Computed properties of Ga2Sb2Se3Te3 (C2/m)

Ga2Sb2Se3Te3 was derived from Bi2Sb2Se3Te3 (C2/m; itself made from Sb2Te3 by substitution) by replacing Bi by Ga.

The geometry is from PBEsol (GPAW, 550 eV cutoff) under symmetry constraints. Values from the machine-learned potential MACE-MPA-0 follow a separate relaxation.

Computing times, on virtual CPUs of a shared server
Method | k-points | One run
PBEsol (GPAW) | 7×4×7 | 3.6 min on 8 CPUs
MACE-MPA-0 | n/a | under 1 s on 1 CPU
One run is the wall time to compute the 10-atom cell from scratch, at fixed geometry with those k-points, plus any analysis of its bands, orbitals and charges, which differs between methods.

A machine-learned potential finds that this structure, once disturbed, distorts and gains at least 57 meV per atom. The density of states is a broadened average over interpolated bands, and can be 20% or more from the value at the Fermi level itself.

The crystal is monoclinic (C2/m). Its primitive cell in extended XYZ format, in Å:
10
Lattice="3.9477 -0.0005 0.0001 0.0009 6.8695 -0.1612 1.9736 0.8617 9.8701" pbc="T T T"
Se 3.948 6.424 6.607
Se 1.974 1.307 3.102
Se 1.974 3.434 -0.081
Sb 1.975 5.722 1.809
Sb 3.948 2.008 7.9
Te 3.948 4.437 3.523
Te 0 0 0
Te 1.974 3.294 6.186
Ga 1.974 5.427 7.983
Ga 3.948 2.303 1.726

At 0 K, MACE-MPA-0 finds it unstable, with imaginary vibration at the zone centre (down to 104i cm⁻¹).

Formation energy (eV/atom): PBEsol gives −0.209, MACE-MPA-0 gives −0.225
Volume per atom (Å³): PBEsol gives 26.82, MACE-MPA-0 gives 30.36
Bulk modulus (GPa): MACE-MPA-0 gives 16
Density of states at E_F (states/eV per atom): PBEsol gives 0.27

It has no band gap in PBEsol, and the states at the Fermi level are mainly Te p and Se p.